Relaxed structures: Cd4SSe2Te

In Cd4SSe2Te, every Cd atom was replaced by Mg, Ge or Pb. Each began in the structure of Cd4SSe2Te, and the atoms and the lattice relaxed within its symmetry.

Cd4SSe2Te (I-42m), relaxed in LDA (VASP):
{"group": "I-42m", "cell": {"a": 6.063, "c": 12.088}, "sites": [["Cd", "8i", 0.2321, 0.2321, 0.6264], ["S", "2b", 0, 0, 0.5], ["Se", "4d", 0, 0.5, 0.25], ["Te", "2a", 0, 0, 0]]}

Cd4SSe2Te (I-42m), relaxed in r2SCAN-L (VASP):
{"group": "I-42m", "cell": {"a": 6.209, "c": 12.377}, "sites": [["Cd", "8i", 0.2319, 0.2319, 0.6264], ["S", "2b", 0, 0, 0.5], ["Se", "4d", 0, 0.5, 0.25], ["Te", "2a", 0, 0, 0]]}

Mg4SSe2Te (I-42m), relaxed in r2SCAN-L (VASP):
{"group": "I-42m", "cell": {"a": 5.98, "c": 11.877}, "sites": [["Mg", "8i", 0.2283, 0.2283, 0.6269], ["S", "2b", 0, 0, 0.5], ["Se", "4d", 0, 0.5, 0.25], ["Te", "2a", 0, 0, 0]]}

Ge4SSe2Te (I-42m), unstable to distortion according to a learned potential, relaxed in PBEsol (GPAW):
{"group": "I-42m", "cell": {"a": 5.286, "c": 14.988}, "sites": [["Ge", "8i", 0.2172, 0.2172, 0.6268], ["S", "2b", 0, 0, 0.5], ["Se", "4d", 0, 0.5, 0.25], ["Te", "2a", 0, 0, 0]]}

Ge4SSe2Te (I-42m), unstable to distortion according to a learned potential, relaxed in r2SCAN-L (VASP):
{"group": "I-42m", "cell": {"a": 5.513, "c": 14.916}, "sites": [["Ge", "8i", 0.2195, 0.2195, 0.6271], ["S", "2b", 0, 0, 0.5], ["Se", "4d", 0, 0.5, 0.25], ["Te", "2a", 0, 0, 0]]}

Pb4SSe2Te (I-42m), unstable to distortion according to a learned potential, relaxed in PBEsol (GPAW):
{"group": "I-42m", "cell": {"a": 6.803, "c": 13.641}, "sites": [["Pb", "8i", 0.2312, 0.2312, 0.6277], ["S", "2b", 0, 0, 0.5], ["Se", "4d", 0, 0.5, 0.25], ["Te", "2a", 0, 0, 0]]}

Pb4SSe2Te (I-42m), unstable to distortion according to a learned potential, relaxed in LDA (VASP):
{"group": "I-42m", "cell": {"a": 6.723, "c": 13.625}, "sites": [["Pb", "8i", 0.2307, 0.2307, 0.6278], ["S", "2b", 0, 0, 0.5], ["Se", "4d", 0, 0.5, 0.25], ["Te", "2a", 0, 0, 0]]}
